Relaxed structures: PtPdSi4

Hydrostatic pressure was applied to PtPdSi4. The atoms and the lattice relaxed at each pressure.

PtPdSi4 (P4/mmm), relaxed in r2SCAN (our DFT code):
{"group": "P4/mmm", "cell": {"a": 4.066, "c": 5.799}, "sites": [["Pd", "1a", 0, 0, 0], ["Pt", "1d", 0.5, 0.5, 0.5], ["Si", "4i", 0, 0.5, 0.2488]]}

PtPdSi4 (P4/mmm), relaxed in PBEsol (our DFT code):
{"group": "P4/mmm", "cell": {"a": 4.055, "c": 5.797}, "sites": [["Pd", "1a", 0, 0, 0], ["Pt", "1d", 0.5, 0.5, 0.5], ["Si", "4i", 0, 0.5, 0.2485]]}

PtPdSi4 (P4/mmm), relaxed in LDA (GPAW):
{"group": "P4/mmm", "cell": {"a": 4.035, "c": 5.77}, "sites": [["Pd", "1a", 0, 0, 0], ["Pt", "1d", 0.5, 0.5, 0.5], ["Si", "4i", 0, 0.5, 0.2483]]}

PtPdSi4 (P4/mmm), relaxed in OFR2 (VASP):
{"group": "P4/mmm", "cell": {"a": 4.057, "c": 5.805}, "sites": [["Pd", "1a", 0, 0, 0], ["Pt", "1d", 0.5, 0.5, 0.5], ["Si", "4i", 0, 0.5, 0.2486]]}

PtPdSi4 (P4/mmm), relaxed in r2SCAN+SOC (our DFT code):
{"group": "P4/mmm", "cell": {"a": 4.064, "c": 5.796}, "sites": [["Pd", "1a", 0, 0, 0], ["Pt", "1d", 0.5, 0.5, 0.5], ["Si", "4i", 0, 0.5, 0.2489]]}

PtPdSi4 (P4/mmm), relaxed in HISS (our DFT code):
{"group": "P4/mmm", "cell": {"a": 4.126, "c": 5.491}, "sites": [["Pd", "1a", 0, 0, 0], ["Pt", "1d", 0.5, 0.5, 0.5], ["Si", "4i", 0, 0.5, 0.2476]]}

PtPdSi4 (P4/mmm), relaxed in HSE06 (our DFT code):
{"group": "P4/mmm", "cell": {"a": 4.13, "c": 5.562}, "sites": [["Pd", "1a", 0, 0, 0], ["Pt", "1d", 0.5, 0.5, 0.5], ["Si", "4i", 0, 0.5, 0.2477]]}

PtPdSi4 (P4/mmm), at 5 GPa, relaxed in r2SCAN (our DFT code):
{"group": "P4/mmm", "cell": {"a": 4.03, "c": 5.727}, "sites": [["Pd", "1a", 0, 0, 0], ["Pt", "1d", 0.5, 0.5, 0.5], ["Si", "4i", 0, 0.5, 0.2482]]}

PtPdSi4 (P4/mmm), at 5 GPa, relaxed in PBEsol (our DFT code):
{"group": "P4/mmm", "cell": {"a": 4.016, "c": 5.733}, "sites": [["Pd", "1a", 0, 0, 0], ["Pt", "1d", 0.5, 0.5, 0.5], ["Si", "4i", 0, 0.5, 0.248]]}

PtPdSi4 (P4/mmm), at 5 GPa, relaxed in OFR2 (VASP):
{"group": "P4/mmm", "cell": {"a": 4.017, "c": 5.741}, "sites": [["Pd", "1a", 0, 0, 0], ["Pt", "1d", 0.5, 0.5, 0.5], ["Si", "4i", 0, 0.5, 0.2482]]}

PtPdSi4 (P4/mmm), at 5 GPa, relaxed in r2SCAN+SOC (our DFT code):
{"group": "P4/mmm", "cell": {"a": 4.029, "c": 5.719}, "sites": [["Pd", "1a", 0, 0, 0], ["Pt", "1d", 0.5, 0.5, 0.5], ["Si", "4i", 0, 0.5, 0.2484]]}

PtPdSi4 (P4/mmm), at 5 GPa, relaxed in HISS (our DFT code):
{"group": "P4/mmm", "cell": {"a": 4.101, "c": 5.4}, "sites": [["Pd", "1a", 0, 0, 0], ["Pt", "1d", 0.5, 0.5, 0.5], ["Si", "4i", 0, 0.5, 0.2473]]}

PtPdSi4 (P4/mmm), at 5 GPa, relaxed in HSE06 (our DFT code):
{"group": "P4/mmm", "cell": {"a": 4.102, "c": 5.473}, "sites": [["Pd", "1a", 0, 0, 0], ["Pt", "1d", 0.5, 0.5, 0.5], ["Si", "4i", 0, 0.5, 0.2474]]}

PtPdSi4 (P4/mmm), at 10 GPa, relaxed in r2SCAN (our DFT code):
{"group": "P4/mmm", "cell": {"a": 4.127, "c": 5.304}, "sites": [["Pd", "1a", 0, 0, 0], ["Pt", "1d", 0.5, 0.5, 0.5], ["Si", "4i", 0, 0.5, 0.2469]]}

PtPdSi4 (P4/mmm), at 10 GPa, relaxed in PBEsol (our DFT code):
{"group": "P4/mmm", "cell": {"a": 4.119, "c": 5.293}, "sites": [["Pd", "1a", 0, 0, 0], ["Pt", "1d", 0.5, 0.5, 0.5], ["Si", "4i", 0, 0.5, 0.2468]]}

PtPdSi4 (P4/mmm), at 10 GPa, relaxed in OFR2 (VASP):
{"group": "P4/mmm", "cell": {"a": 4.128, "c": 5.28}, "sites": [["Pd", "1a", 0, 0, 0], ["Pt", "1d", 0.5, 0.5, 0.5], ["Si", "4i", 0, 0.5, 0.2469]]}

PtPdSi4 (P4/mmm), at 10 GPa, relaxed in r2SCAN+SOC (our DFT code):
{"group": "P4/mmm", "cell": {"a": 4.11, "c": 5.341}, "sites": [["Pd", "1a", 0, 0, 0], ["Pt", "1d", 0.5, 0.5, 0.5], ["Si", "4i", 0, 0.5, 0.2471]]}

PtPdSi4 (P4/mmm), at 10 GPa, relaxed in HISS (our DFT code):
{"group": "P4/mmm", "cell": {"a": 4.074, "c": 5.342}, "sites": [["Pd", "1a", 0, 0, 0], ["Pt", "1d", 0.5, 0.5, 0.5], ["Si", "4i", 0, 0.5, 0.247]]}

PtPdSi4 (P4/mmm), at 10 GPa, relaxed in HSE06 (our DFT code):
{"group": "P4/mmm", "cell": {"a": 4.085, "c": 5.371}, "sites": [["Pd", "1a", 0, 0, 0], ["Pt", "1d", 0.5, 0.5, 0.5], ["Si", "4i", 0, 0.5, 0.247]]}

PtPdSi4 (P4/mmm), at 15 GPa, relaxed in r2SCAN (our DFT code):
{"group": "P4/mmm", "cell": {"a": 4.106, "c": 5.231}, "sites": [["Pd", "1a", 0, 0, 0], ["Pt", "1d", 0.5, 0.5, 0.5], ["Si", "4i", 0, 0.5, 0.2467]]}

PtPdSi4 (P4/mmm), at 15 GPa, relaxed in PBEsol (our DFT code):
{"group": "P4/mmm", "cell": {"a": 4.1, "c": 5.213}, "sites": [["Pd", "1a", 0, 0, 0], ["Pt", "1d", 0.5, 0.5, 0.5], ["Si", "4i", 0, 0.5, 0.2466]]}

PtPdSi4 (P4/mmm), at 15 GPa, relaxed in LDA (GPAW):
{"group": "P4/mmm", "cell": {"a": 4.083, "c": 5.195}, "sites": [["Pd", "1a", 0, 0, 0], ["Pt", "1d", 0.5, 0.5, 0.5], ["Si", "4i", 0, 0.5, 0.2466]]}

PtPdSi4 (P4/mmm), at 15 GPa, relaxed in OFR2 (VASP):
{"group": "P4/mmm", "cell": {"a": 4.107, "c": 5.209}, "sites": [["Pd", "1a", 0, 0, 0], ["Pt", "1d", 0.5, 0.5, 0.5], ["Si", "4i", 0, 0.5, 0.2468]]}

PtPdSi4 (P4/mmm), at 15 GPa, relaxed in r2SCAN+SOC (our DFT code):
{"group": "P4/mmm", "cell": {"a": 4.093, "c": 5.259}, "sites": [["Pd", "1a", 0, 0, 0], ["Pt", "1d", 0.5, 0.5, 0.5], ["Si", "4i", 0, 0.5, 0.2469]]}

PtPdSi4 (P4/mmm), at 15 GPa, relaxed in HISS (our DFT code):
{"group": "P4/mmm", "cell": {"a": 4.051, "c": 5.289}, "sites": [["Pd", "1a", 0, 0, 0], ["Pt", "1d", 0.5, 0.5, 0.5], ["Si", "4i", 0, 0.5, 0.2468]]}

PtPdSi4 (P4/mmm), at 15 GPa, relaxed in HSE06 (our DFT code):
{"group": "P4/mmm", "cell": {"a": 4.063, "c": 5.305}, "sites": [["Pd", "1a", 0, 0, 0], ["Pt", "1d", 0.5, 0.5, 0.5], ["Si", "4i", 0, 0.5, 0.2468]]}
